Computed properties of Hf2MoAg (P4/mmm)

This crystal was modelled from Hf2MoPt (P4/mmm) by replacing Pt by Ag.

Method
r2SCAN: meta-GGA DFT (our DFT code), gave the structure
HSE06: hybrid DFT (our DFT code), relaxed for itself

Computing times, on virtual CPUs of a shared AMD EPYC server
Method | k-points | One run
r2SCAN (our DFT code) | 12×12×6 | 57 s on 1 CPU
TM (VASP) | 12×12×6 | not given
r2SCAN+SOC (our DFT code) | 12×12×6 | 1.9 min on 1 CPU
HSE06 (our DFT code) | 10×10×5 | 40 s on 6 CPUs
PBEsol+DMFT (w2dynamics) | 16×16×8 | not given
One run is the wall time to compute the 4-atom cell from scratch, at fixed geometry with those k-points, plus any analysis of its bands, orbitals and charges, which differs between methods. DMFT's k-points and times are for primitive cells, which can have fewer atoms, and one run covers its bands and all the iterations of its loop.

The plasma energy is the unscreened one, from the bands' slopes on the Fermi surface, which was sampled on a fine grid of its own, and not on the k-mesh. It is not the plasmon's energy, which is shifted by transitions between bands. Among metals that have been measured, Drude fits to optical data mostly come within 10% of such values for simple and noble metals. They are up to about 40% lower for transition metals and their compounds, and lower still for strongly correlated ones. The mean over directions is a root mean square. Spin-orbit coupling can matter with Hf: in tests on metals with 5d elements, it lowered the plasma energy by 5% typically and 17% at most. The resistivity is only the part that phonons cause in a perfect, ordered crystal, by the Boltzmann equation with harmonic phonons and no thermal expansion. In tests, half of 74 compounds measured 1.1 to 2 times r2SCAN's value, or 1.2 to 2.1 times PBEsol's, in part from their defects. A quarter measured more, carbides often several times as much, and a few about a third less than was computed. Spin-orbit coupling is left out, and can matter with Hf: in tests with Ta, W, Re, Ir and Pt, leaving it out put the resistivity 4 to 36% low. The mean over directions is the inverse of the mean conductivity, and is near a polycrystal's value. HSE06 tends to make a metal's bands too wide and its moments too large, so a GGA is often nearer to measurement.

Properties
Method | Formation energy (eV/atom) | Volume per atom (Å³) | Resistivity from phonons at 300 K (mean over directions), in μΩ cm | Drude plasma energy (mean over directions), in eV
r2SCAN | −0.096 | 18.96 | 21.6 | 4.76
HSE06 | −0.080 | 19.18 | n/a | n/a

It has no band gap in r2SCAN, and the states at the Fermi level are mainly Hf d and Mo d. It has none in HSE06 either. Dynamical mean-field theory (PBEsol+DMFT in w2dynamics; U = 3.2 eV and J = 0.53 eV on Mo d) describes the paramagnet at 600 K. Such results depend on U and J. The paramagnet is a Fermi liquid. It has a mass enhancement of 1.0 and no large unscreened d moment.

Stability
At 0 K, r2SCAN finds no imaginary vibration in a supercell of 128 atoms.

Structure
data_Hf2MoAg
_symmetry_space_group_name_H-M 'P4/mmm'
_symmetry_Int_Tables_number 123
_cell_length_a 3.368
_cell_length_b 3.368
_cell_length_c 6.683
_cell_angle_alpha 90
_cell_angle_beta 90
_cell_angle_gamma 90
loop_
_atom_site_label
_atom_site_fract_x
_atom_site_fract_y
_atom_site_fract_z
Mo1 0.5 0.5 0
Hf1 0 0 0.2294
Ag1 0.5 0.5 0.5